Computed properties of HfTiGe2 (Cmmm)

This crystal was derived from HfTiSi2 (Pmm2; itself made from TiSi by substitution) by replacing Si by Ge.

Method
PBE: plane-wave DFT (Quantum ESPRESSO), gave the structure
MACE-MPA-0: machine-learned potential, relaxed for itself
optB86b-vdW: plane-wave DFT (VASP), relaxed for itself

Computing times, on virtual CPUs of a shared server
Method | k-points | One run
PBE (Quantum ESPRESSO) | 13×13×5 | 2 min on 2 CPUs
optB86b-vdW (VASP) | 13×13×5 | not given
MS2 (GPAW) | 13×13×5 | not given
MACE-MPA-0 | n/a | under 1 s on 1 CPU
One run is the wall time to compute the 4-atom cell from scratch, at fixed geometry with those k-points, plus any analysis of its bands, orbitals and charges, which differs between methods.

A machine-learned potential finds that this structure, once disturbed, distorts and gains at least 7 meV per atom. The density of states is a broadened average over interpolated bands, and can be 20% or more from the value at the Fermi level itself. The Fermi velocity is from interpolated bands, which at times puts it 10 to 20% too low.

Properties
Method | Formation energy (eV/atom) | Volume per atom (Å³) | Density of states at E_F (states/eV per atom) | Mean Fermi velocity (10⁵ m/s)
PBE | −0.454 | 17.65 | 0.48 | 4.1
MACE-MPA-0 | −0.458 | 17.44 | n/a | n/a
optB86b-vdW | −0.496 | 17.45 | 0.47 | 4.0

It has no band gap in PBE, and the states at the Fermi level are mainly Ti d and Hf d.

Stability
At 0 K, MACE-MPA-0 finds a vibration that is very soft or unstable.

Structure
Orthorhombic, Cmmm (No. 65), with a = 3.842 Å, b = 4.872 Å, c = 7.541 Å
Ge 4l (0, 1/2, 0.262)
Ti 2d (0, 0, 1/2)
Hf 2a (0, 0, 0)